Computed properties of Sr2ZrTiO6 (Pm)

This crystal was built from SrTiO3 (P21/m) by replacing 50% of the Ti by Zr in an ordered pattern.

How was it computed?
Structure relaxed by r2SCAN in our DFT code. Also run on that structure: the hybrid HSE06 (our DFT code). Relaxed separately: PBEsol (our DFT code).

Computing times, on virtual CPUs of a shared AMD EPYC server
Method | k-points | One run
r2SCAN (our DFT code) | 5×7×4 | 69 s on 1 CPU
PBEsol (our DFT code) | 5×7×4 | 49 s on 1 CPU
r2SCAN+D3(BJ)-ATM (our DFT code) | 5×7×4 | 39 s on 1 CPU
PBE0 (VASP) | 3×4×2 | not given
HSE06 (our DFT code) | 3×4×2 | 44 s on 1 CPU
HSE06+BSE (VASP) | 4×6×3 | not given
PBEsol+DMFT (w2dynamics) | 10×6×4 | not given
One run is the wall time to compute the 10-atom cell from scratch, at fixed geometry with those k-points, plus any analysis of its bands, orbitals and charges, which differs between methods. The time of a method with +BSE in its name includes its semilocal bands and screening, but not the run whose gap it borrows. DMFT's k-points and times are for primitive cells, which can have fewer atoms, and one run covers its bands and all the iterations of its loop.

Where are the atoms?
data_Sr2ZrTiO6
_symmetry_space_group_name_H-M 'Pm'
_symmetry_Int_Tables_number 6
_cell_length_a 5.905
_cell_length_b 3.88
_cell_length_c 8.188
_cell_angle_alpha 90
_cell_angle_beta 111.11
_cell_angle_gamma 90
loop_
_atom_site_label
_atom_site_fract_x
_atom_site_fract_y
_atom_site_fract_z
O1 0.1794 0.5 0.6261
O2 0.813 0 0.3489
O3 0.5747 0.5 0.1177
O4 0.4007 0 0.9
O5 0.7582 0.5 0.7756
O6 0.2842 0 0.246
Zr1 0.4743 0.5 0.8369
Ti1 0.525 0 0.1701
Sr1 0.0582 0.5 0.3099
Sr2 0.9323 0 0.6686

What does the calculation predict?
Method | Band gap (eV) | Formation energy (eV/atom) | Volume per atom (Å³) | Mean static permittivity
r2SCAN | 4.35 | −3.405 | 17.50 | 9.0
HSE06 | 5.38 | n/a | n/a | n/a
PBEsol | 3.92 | −3.208 | 17.21 | 9.3

In r2SCAN the gap is indirect; the valence edge is mainly O p. mTASK in the program VASP has no result, as it failed a test of convergence. The force field rigid-ion Morse has no result, as it relaxes the crystal to another structure. Dynamical mean-field theory (PBEsol+DMFT in w2dynamics; U = 4.6 eV and J = 0.57 eV on Ti d; a static U of 8 eV on O p) describes the paramagnet at 600 K. Such results depend on U and J, and a gap is typically 0.6 eV off. The paramagnet is an insulator, whose states are 1% Ti d just below the gap and 87% just above. It has a gap of about 5.1 eV and no large unscreened d moment. Excitons were added by the Bethe-Salpeter equation (HSE06+BSE, in VASP), on PBEsol bands moved rigidly to the gap of HSE06. In tests, such excitons' binding energies lay up to 35% above those of published calculations. The ions are held still. In a polar crystal their screening weakens the real binding, at times severalfold if it is well under 1 eV. The equation's k-mesh and limited bands can put its refractive index 5% off, or 10% near the absorption edge. HSE06's gap is often 1 to 3 eV too narrow in a wide-gap crystal, and about 1 eV in a thin film, which puts the excitons too low by as much, and an index up to 15% too high. In HSE06+BSE, the lowest direct exciton's binding energy is 1.89 eV, the lowest bright exciton's energy is 4.03 eV and the mean refractive index at 589 nm is 1.94. The binding energy counts from the smallest direct gap, and that exciton is dark or weak.

What has been measured?
A sample of this composition has been made, with a cell that fits Pm-3m (Rendón-Angeles et al., 2026).

What is known of its stability?
At 0 K, r2SCAN finds no imaginary vibration at the zone centre. Its r2SCAN energy of mixing from SrTiO3 and SrZrO3 in the P21/m structure is +9 meV/atom.